Relaxed structures: GaAlO3

The amount of Zn in GaAlO3 was varied, by putting it in place of one Al atom in cells of 40 and 20 atoms. In each cell the atoms and the lattice relaxed.

Zn substituting for Al in GaAlO3 (R32), 12.5% Zn, spin-polarized, relaxed in r2SCAN (VASP):
{"group": "R3", "cell": {"a": 9.805, "c": 13.28}, "sites": [["Al", "3a", 0, 0, 0.1014], ["Al", "9b", 0.0001, 0.5005, 0.897], ["Al", "9b", 0.0034, 0.5013, 0.102], ["Ga", "3a", 0, 0, 0.3953], ["Ga", "3a", 0, 0, 0.604], ["Ga", "9b", 0.0014, 0.5024, 0.3953], ["Ga", "9b", 0.1662, 0.3337, 0.9373], ["O", "9b", 0.0014, 0.6473, 0.9986], ["O", "9b", 0.0017, 0.3413, 0.5016], ["O", "9b", 0.0022, 0.1524, 0.0052], ["O", "9b", 0.0099, 0.8215, 0.8311], ["O", "9b", 0.02, 0.1865, 0.3336], ["O", "9b", 0.158, 0.1567, 0.4997], ["O", "9b", 0.1676, 0.6736, 0.834], ["O", "9b", 0.1678, 0.4806, 0.3343], ["Zn", "3a", 0, 0, 0.8904]]}

Zn substituting for Al in GaAlO3 (R32), 12.5% Zn, spin-polarized, relaxed in PBEsol (VASP):
{"group": "R3", "cell": {"a": 9.827, "c": 13.286}, "sites": [["Al", "3a", 0, 0, 0.1014], ["Al", "9b", 0.0002, 0.5005, 0.8967], ["Al", "9b", 0.0034, 0.5013, 0.1024], ["Ga", "3a", 0, 0, 0.3948], ["Ga", "3a", 0, 0, 0.6043], ["Ga", "9b", 0.0013, 0.5022, 0.3949], ["Ga", "9b", 0.1661, 0.3334, 0.9377], ["O", "9b", 0.0014, 0.6473, 0.9987], ["O", "9b", 0.0017, 0.3415, 0.5017], ["O", "9b", 0.002, 0.1524, 0.0051], ["O", "9b", 0.0106, 0.8217, 0.8312], ["O", "9b", 0.02, 0.1865, 0.3336], ["O", "9b", 0.1576, 0.1563, 0.4998], ["O", "9b", 0.1678, 0.6739, 0.8339], ["O", "9b", 0.1679, 0.4806, 0.3344], ["Zn", "3a", 0, 0, 0.8897]]}

Zn substituting for Al in GaAlO3 (R32), 25% Zn, spin-polarized, relaxed in r2SCAN (VASP):
20
Lattice="2.4592 -4.2595 0 2.4592 4.2595 0 0 -2.8397 8.905" pbc="T T T"
Ga 2.459 1.42 0.802
Al 2.459 -4.259 1.327
O 3.426 -2.945 2.199
O 0.655 -1.495 2.199
O 3.297 0.18 2.199
Zn 2.459 -1.42 2.997
Ga 2.459 1.42 3.619
O 1.694 -2.693 4.533
O 3.944 -1.446 4.533
O 1.74 -0.121 4.533
Ga 2.459 -4.259 5.316
Al 2.459 -1.42 5.809
O 3.234 -2.903 6.697
O 0.787 -1.349 6.697
O 3.356 -0.007 6.697
Al 2.459 1.42 7.519
Ga 2.459 -4.259 8.058
O 1.747 -5.842 8.89
O 4.186 -4.085 8.89
O 1.445 -2.851 8.89

Zn substituting for Al in GaAlO3 (R32), 25% Zn, spin-polarized, relaxed in PBEsol (VASP):
20
Lattice="2.4647 -4.269 0 2.4647 4.269 0 0 -2.846 8.9059" pbc="T T T"
Ga 2.465 1.423 0.799
Al 2.465 -4.269 1.334
O 3.438 -2.95 2.203
O 0.656 -1.502 2.203
O 3.3 0.183 2.203
Zn 2.465 -1.423 2.987
Ga 2.465 1.423 3.626
O 1.698 -2.698 4.533
O 3.952 -1.45 4.533
O 1.744 -0.122 4.533
Ga 2.465 -4.269 5.305
Al 2.465 -1.423 5.811
O 3.239 -2.912 6.698
O 0.788 -1.349 6.698
O 3.367 -0.008 6.698
Al 2.465 1.423 7.514
Ga 2.465 -4.269 8.064
O 1.75 -5.855 8.892
O 4.195 -4.095 8.892
O 1.448 -2.857 8.892
